Ba2Zn4AlGaIn2 (Amm2)

This crystal was built from BaZn2AlSn (I4mm) by replacing 50% of the Al by Ga in an ordered pattern, then replacing Sn by In.

How was it computed?
Structure relaxed by r2SCAN in a DFT program. Relaxed separately: the hybrid HSE06 and PBEsol.

Computing times, on virtual CPUs of a shared Intel Xeon server
Method | k-points | One run
r2SCAN | 6×6×5 | 3.1 min on 1 CPU
PBEsol | 6×6×5 | 2.3 min on 1 CPU
r2SCAN+rVV10 | 6×6×5 | 1.9 min on 1 CPU
HSE06 | 6×6×5 | 1.8 min on 8 CPUs
One run is the wall time to compute the 10-atom cell from scratch, at fixed geometry with those k-points, plus any analysis of its bands, orbitals and charges, which differs between methods.

HSE06 tends to make a metal's bands too wide and its moments too large, so a GGA is often nearer to measurement. The density of states is a broadened average over interpolated bands, and can be 20% or more from the value at the Fermi level itself.

Where are the atoms?
The crystal is orthorhombic (Amm2). Its primitive cell in extended XYZ format, in Å:
10
Lattice="-2.325 -2.325 -5.5977 2.325 2.325 -5.5977 4.6075 -4.6075 0" pbc="T T T"
Ga 2.304 -2.304 -9.956
Al 0 0 -4.001
Zn 0.151 -2.191 -8.531
Zn 4.457 -2.417 -8.531
Zn 2.191 -0.151 -8.531
Zn 2.417 -4.457 -8.531
In 0 0 -6.882
In 2.304 -2.304 -1.588
Ba 0 0 -0.101
Ba 2.304 -2.304 -5.519

What does the calculation predict?
Property | Method and value
Formation energy (eV/atom) | r2SCAN gives −0.343, HSE06 gives −0.312, PBEsol gives −0.292
Volume per atom (Å³) | r2SCAN gives 23.99, HSE06 gives 24.47, PBEsol gives 23.16
Bulk modulus (GPa) | PBEsol gives 51
Density of states at E_F (states/eV per atom) | r2SCAN gives 0.38, HSE06 gives 0.35, PBEsol gives 0.41
Shear modulus (GPa) | PBEsol gives 25
Debye temperature from elasticity (K) | PBEsol gives 236

It has no band gap in r2SCAN. It has none in HSE06 either.

What is known of its stability?
At 0 K, r2SCAN finds no imaginary vibration at the zone centre.